Relaxed structures: Co2Pt2Cu3

In Co2Pt2Cu3, every Pt atom was replaced by Al or Ag. Each began in the structure of Co2Pt2Cu3, and the atoms and the lattice relaxed within its symmetry.

Co2Pt2Cu3 (I4mm), spin-polarized, relaxed in PBEsol:
{"group": "I4mm", "cell": {"a": 2.665, "c": 24.214}, "sites": [["Co", "2a", 0, 0, 0.1455], ["Co", "2a", 0, 0, 0.4286], ["Cu", "2a", 0, 0, 0.2783], ["Cu", "2a", 0, 0, 0.5791], ["Cu", "2a", 0, 0, 0.7112], ["Pt", "2a", 0, 0, 0.0025], ["Pt", "2a", 0, 0, 0.8548]]}

Co2Al2Cu3 (I4mm), spin-polarized, unstable to distortion according to a learned potential, relaxed in PBEsol:
{"group": "I4mm", "cell": {"a": 2.882, "c": 19.464}, "sites": [["Al", "2a", 0, 0, 0.0001], ["Al", "2a", 0, 0, 0.8584], ["Co", "2a", 0, 0, 0.1444], ["Co", "2a", 0, 0, 0.4279], ["Cu", "2a", 0, 0, 0.283], ["Cu", "2a", 0, 0, 0.574], ["Cu", "2a", 0, 0, 0.7123]]}

Co2Ag2Cu3 (I4mm), spin-polarized, relaxed in PBEsol:
{"group": "I4mm", "cell": {"a": 2.625, "c": 25.772}, "sites": [["Ag", "2a", 0, 0, 0.0057], ["Ag", "2a", 0, 0, 0.8517], ["Co", "2a", 0, 0, 0.1463], ["Co", "2a", 0, 0, 0.4288], ["Cu", "2a", 0, 0, 0.2747], ["Cu", "2a", 0, 0, 0.5829], ["Cu", "2a", 0, 0, 0.71]]}
